Relaxed structures: CrSb3S8

Sheets with different numbers of (0001) layers were taken from layered CrSb3S8, stacked as in the bulk. Indices refer to the conventional cell of the ordered crystal (R-3m). Each sheet stands free in vacuum, and its atoms and in-plane lattice relaxed.

CrSb3S8 (R-3m), spin-polarized, relaxed in vdW-DF-C09 (SIESTA):
{"group": "R-3m", "cell": {"a": 7.311, "c": 17.1}, "sites": [["Cr", "3a", 0, 0, 0], ["S", "6c", 0, 0, 0.2397], ["S", "18h", 0.0322, 0.5161, 0.749], ["Sb", "9e", 0, 0.5, 0]]}

A sheet of CrSb3S8 (R-3m), 1 layer, spin-polarized, relaxed in r2SCAN+rVV10 (our DFT code):
12
Lattice="7.2296 0 0 -3.6148 6.261 0 0 0 16.1728" pbc="T T F"
S 0 4.174 6.527
S 1.684 0.972 6.683
S 5.546 0.972 6.683
S 3.615 4.317 6.683
Cr 0 0 8.086
Sb 3.615 0 8.086
Sb -1.807 3.131 8.086
Sb 1.807 3.131 8.086
S 0 1.944 9.49
S -1.931 5.289 9.49
S 1.931 5.289 9.49
S 3.615 2.087 9.645

A sheet of CrSb3S8 (R-3m), 1 layer, spin-polarized, relaxed in rVV10 (our DFT code):
12
Lattice="7.3851 0 0 -3.6926 6.3957 0 0 0 16.1728" pbc="T T F"
S 0 4.264 6.495
S 1.682 0.971 6.685
S 5.703 0.971 6.685
S 3.693 4.454 6.685
Cr 0 0 8.086
Sb 3.693 0 8.086
Sb -1.846 3.198 8.086
Sb 1.846 3.198 8.086
S 0 1.942 9.488
S -2.011 5.425 9.488
S 2.011 5.425 9.488
S 3.693 2.132 9.678

A sheet of CrSb3S8 (R-3m), 1 layer, spin-polarized, relaxed in vdW-DF-C09 (SIESTA):
12
Lattice="7.2958 0 0 -3.6479 6.3183 0 0 0 16.1728" pbc="T T F"
S 0 4.212 6.48
S 1.641 0.947 6.69
S 5.655 0.947 6.69
S 3.648 4.424 6.69
Cr 0 0 8.086
Sb 3.648 0 8.086
Sb -1.824 3.159 8.086
Sb 1.824 3.159 8.086
S 0 1.894 9.483
S -2.007 5.371 9.483
S 2.007 5.371 9.483
S 3.648 2.106 9.692

A sheet of CrSb3S8 (R-3m), 2 layers, spin-polarized, relaxed in r2SCAN+rVV10 (our DFT code):
24
Lattice="7.2405 0 0 -3.6202 6.2704 0 0 0 21.9951" pbc="T T F"
S 0 4.18 6.485
S 1.682 0.971 6.647
S 5.559 0.971 6.647
S 3.62 4.328 6.647
Sb -1.809 3.136 8.043
Sb 1.809 3.136 8.043
Sb 0 6.269 8.043
Cr 0 0 8.054
S 0 1.952 9.45
S -1.93 5.295 9.45
S 1.93 5.295 9.45
S 3.62 2.09 9.597
S 0 0 12.398
S 3.62 0.138 12.546
S 1.93 3.066 12.546
S 5.311 3.066 12.546
Cr 3.62 2.09 13.941
Sb 0 2.091 13.952
Sb -1.809 5.225 13.952
Sb 1.809 5.225 13.952
S 1.938 1.119 15.348
S 5.302 1.119 15.348
S 3.62 4.032 15.348
S 0 4.18 15.511

A sheet of CrSb3S8 (R-3m), 2 layers, spin-polarized, relaxed in rVV10 (our DFT code):
24
Lattice="7.3905 0 0 -3.6952 6.4003 0 0 0 21.9951" pbc="T T F"
S 0 4.267 6.47
S 1.679 0.969 6.668
S 5.711 0.969 6.668
S 3.695 4.462 6.668
Cr 0 0 8.087
Sb -1.845 3.202 8.066
Sb 1.845 3.202 8.066
Sb 0 6.397 8.066
S 0 1.955 9.486
S -2.002 5.423 9.486
S 2.002 5.423 9.486
S 3.695 2.133 9.652
S 0 0 12.343
S 3.695 0.178 12.509
S 2.002 3.111 12.509
S 5.389 3.111 12.509
Sb 0 2.137 13.929
Cr 3.695 2.133 13.908
Sb -1.845 5.332 13.929
Sb 1.845 5.332 13.929
S 2.016 1.164 15.327
S 5.374 1.164 15.327
S 3.695 4.072 15.327
S 0 4.267 15.525

A sheet of CrSb3S8 (R-3m), 2 layers, spin-polarized, relaxed in vdW-DF-C09 (SIESTA):
24
Lattice="7.3004 0 0 -3.6502 6.3224 0 0 0 21.9951" pbc="T T F"
S 0 4.215 6.535
S 1.636 0.945 6.755
S 5.664 0.945 6.755
S 3.65 4.433 6.755
Sb -1.821 3.163 8.145
Sb 1.821 3.163 8.145
Sb 0 6.318 8.145
Cr 0 0 8.174
S 0 1.91 9.564
S -1.996 5.367 9.564
S 1.996 5.367 9.564
S 3.65 2.107 9.743
S 0 0 12.252
S 3.65 0.197 12.431
S 1.996 3.063 12.431
S 5.304 3.063 12.431
Cr 3.65 2.107 13.822
Sb 0 2.112 13.85
Sb -1.821 5.266 13.85
Sb 1.821 5.266 13.85
S 2.014 1.163 15.24
S 5.286 1.163 15.24
S 3.65 3.997 15.24
S 0 4.215 15.46
